ZnPb3S4 (C2/m)

This crystal was built from MgCd3Se4 (C2/m; itself made from CdSe by substitution) by replacing Se by S, then replacing Cd by Pb, then replacing Mg by Zn.

Our DFT code relaxed the cell in PBEsol, with our DFT code's soft PAW datasets, plane waves to 420 eV, Gaussian smearing of 0.02 eV. A copy was also relaxed with the hybrid HSE06 (our DFT code) and PBEsol+U (VASP; U = 5 eV on Zn d).

Computing times, on virtual CPUs of a shared AMD EPYC server
Method | k-points | One run
PBEsol (our DFT code) | 7×7×4 | 34 s on 1 CPU
PBEsol+U (VASP) | 7×7×4 | not given
r2SCAN (our DFT code) | 7×7×4 | 40 s on 1 CPU
DD-r2SCANH (our DFT code) | 4×4×2 | 55 s on 1 CPU
HSE06 (our DFT code) | 4×4×3 | 40 s on 2 CPUs
One run is the wall time to compute the 8-atom cell from scratch, at fixed geometry with those k-points, plus any analysis of its bands, orbitals and charges, which differs between methods. One run of DD-r2SCANH (our DFT code) leaves out the run for its permittivity. Semilocal runs correct the energies, forces and stresses of HSE06 (our DFT code) for a coarse k-mesh, and a single run's time leaves them out.

A machine-learned potential finds that this structure, once disturbed, distorts and gains at least 34 meV per atom. Spin-orbit coupling is left out of the properties listed below, though the crystal holds Pb. The formation energy's elemental references include the S8 molecule. The HSE06 k-mesh is coarse, which can put its gap about 0.05 eV off.

The crystal is monoclinic (C2/m). Its primitive cell in fractional coordinates:
a, b, c = 6.966, 6.966, 7.005 Å; α, β, γ = 100.88°, 100.88°, 34.03°
Zn 0.5 0.5 0.5
S 0.1161 0.1161 0.3952
S 0.6073 0.6073 0.8168
S 0.8839 0.8839 0.6048
S 0.3927 0.3927 0.1832
Pb 0 0 0
Pb 0.7488 0.7488 0.2573
Pb 0.2512 0.2512 0.7427

At 0 K, PBEsol finds it unstable, with imaginary vibration at the zone centre (down to 79i cm⁻¹).

Property | PBEsol | HSE06 | PBEsol+U
Band gap (eV) | 0.67 | 1.34 | 0.58
Formation energy (eV/atom) | −0.514 | −0.559 | n/a
Volume per atom (Å³) | 23.31 | 26.04 | 23.13
Bulk modulus (GPa) | 41 | 25 | n/a
Harmonic-mean electron mass (m_e) | n/a | 0.231 | 0.220

In PBEsol the gap is indirect; the valence edge is mainly S p and Pb s. GAM in the program VASP has no result, as it relaxes the crystal to another structure. The machine-learned potential PET-OMat-S has no result, as it relaxes the crystal to another structure.